Relaxed structures: InGaO3

In InGaO3, one Ga atom in 6 was replaced by Ge or Sn. All runs used one cell of 30 atoms, in which the atoms and the lattice relaxed.

Sn substituting for Ga in InGaO3 (P63/mmc), 1 in 6, relaxed in PBE:
{"group": "P-62m", "cell": {"a": 5.903, "c": 12.309}, "sites": [["Ga", "2d", "1/3", "2/3", 0.5], ["Ga", "3f", 0, 0.6674, 0], ["In", "6i", 0, 0.3379, 0.245], ["O", "2e", 0, 0, 0.3317], ["O", "3f", 0, 0.3343, 0], ["O", "3g", 0, 0.3483, 0.5], ["O", "4h", "1/3", "2/3", 0.3353], ["O", "6i", 0, 0.669, 0.1616], ["Sn", "1b", 0, 0, 0.5]]}
